Relaxed structures: NiPt3

In NiPt3, every Pt atom was replaced by Co, Pd or Ag. Each began in the structure of NiPt3, and the atoms and the lattice relaxed within its symmetry.

NiAg3 (P4/nmm), held on the lattice of NiPt3, spin-polarized, relaxed in PBEsol (VASP) (doubtful: the differences between the cells may be largely numerical noise or rounding):
{"group": "P4/nmm", "origin": 2, "cell": {"a": 2.738, "c": 14.83}, "sites": [["Ag", "2c", 0.25, 0.25, 0.1598], ["Ag", "2c", 0.25, 0.25, 0.4319], ["Ag", "2c", 0.25, 0.25, 0.7042], ["Ni", "2c", 0.25, 0.25, 0.957]]}
